Relaxed structures: GeSiS2Se2

One point defect at a time was put into GeSiS2Se2: Si vacancy; Ge-on-Si antisite; S-on-Se antisite. The perfect cell has 30 atoms. Its lattice was held, and the atoms relaxed.

GeSiS2Se2 (C2), relaxed in LDA (GPAW):
{"group": "C2", "cell": {"a": 7.751, "b": 9.156, "c": 5.416, "beta": 133.99}, "sites": [["Ge", "2b", 0, 0.248, 0.5], ["S", "4c", 0.2339, 0.1204, 0.4737], ["Se", "4c", 0.2417, 0.8784, 0.9795], ["Si", "2a", 0, 0.0044, 0]]}

A neutral Si vacancy in GeSiS2Se2 (C2), 30-atom cell, relaxed in LDA (GPAW):
29
Lattice="0 -9.1561 0 -3.7833 4.5781 7.6937 -7.8533 -4.5781 -3.989" pbc="T T T"
Se -7.778 -8.014 -2.152
Ge -5.811 -11.347 -2.082
Se -7.858 -3.419 -2.065
S -6.007 -10.23 -0.15
Si -7.83 -9.123 -0.171
Si -3.844 -4.614 -0.159
S -9.704 -10.147 -0.099
S -2.069 -5.708 -0.147
S -5.735 -5.624 -0.098
S -1.87 -0.984 -0.077
Se -7.701 -3.495 1.638
Se -4.011 -3.286 1.695
Ge -9.699 -2.275 1.75
Se -7.813 -7.987 1.787
Ge -5.776 -6.793 1.813
Se -3.747 -7.968 1.853
Ge -1.934 -2.219 1.858
S -9.618 -5.674 3.665
S -5.915 -5.605 3.723
Si -7.777 -4.562 3.651
S -9.755 -1.252 3.769
S -5.702 -1.092 3.817
S -2.024 -1.088 3.779
Si -3.896 -0.036 3.765
Se -7.896 -3.244 5.461
Se -7.622 1.119 5.565
Ge -5.547 -2.529 5.67
Se -3.877 1.118 5.736
Se -3.721 -4.43 7.452

A neutral Ge-on-Si antisite in GeSiS2Se2 (C2), 30-atom cell, relaxed in LDA (GPAW):
{"group": "C2", "cell": {"a": 17.147, "b": 9.156, "c": 12.212, "beta": 133.84}, "sites": [["Ge", "2a", 0, 0.0031, 0], ["Ge", "2b", 0, 0.7481, 0.5], ["Ge", "4c", 0.0988, 0.251, 0.8972], ["Ge", "4c", 0.2018, 0.7451, 0.3005], ["S", "4c", 0.0484, 0.1276, 0.196], ["S", "4c", 0.0558, 0.6191, 0.2127], ["S", "4c", 0.1464, 0.6221, 0.5894], ["S", "4c", 0.1524, 0.1172, 0.6094], ["S", "4c", 0.2438, 0.1209, 0.9865], ["Se", "4c", 0.0498, 0.3822, 0.6915], ["Se", "4c", 0.05, 0.8771, 0.7074], ["Se", "4c", 0.151, 0.3792, 0.1064], ["Se", "4c", 0.1532, 0.8711, 0.0931], ["Se", "4c", 0.2495, 0.3783, 0.4949], ["Si", "4c", 0.1005, 0.5052, 0.4014], ["Si", "4c", 0.1988, 0.0033, 0.7992]]}

A neutral S-on-Se antisite in GeSiS2Se2 (C2), 30-atom cell, relaxed in LDA (GPAW):
30
Lattice="0 -9.1561 0 -3.7833 4.5781 7.6937 -7.8533 -4.5781 -3.989" pbc="T T T"
Se -7.743 -8.057 -2.08
Ge -5.855 -11.465 -1.994
Se -4.005 -8.04 -1.977
Se -7.897 -3.478 -2.032
S -3.944 -3.468 -1.917
S -9.628 -10.266 -0.116
S -5.936 -10.272 -0.1
Si -7.782 -9.203 -0.122
S -5.764 -5.669 -0.064
S -2.083 -5.625 -0.09
Si -3.936 -4.576 -0.094
S -1.843 -1.105 -0.012
Se -7.83 -8.043 1.826
Se -7.686 -3.485 1.824
Ge -9.707 -2.276 1.8
Se -3.774 -8.031 1.861
Ge -5.805 -6.842 1.85
Se -3.957 -3.45 1.875
Ge -1.917 -2.277 1.9
S -9.788 -1.091 3.704
S -9.547 -5.739 3.78
S -5.875 -5.696 3.777
Si -7.721 -4.638 3.779
S -5.698 -1.078 3.801
S -2 -1.111 3.815
Si -3.84 -0.035 3.81
Se -3.738 -3.438 5.745
Ge -5.772 -2.246 5.711
Se -3.879 1.106 5.772
Si -3.784 4.543 7.685
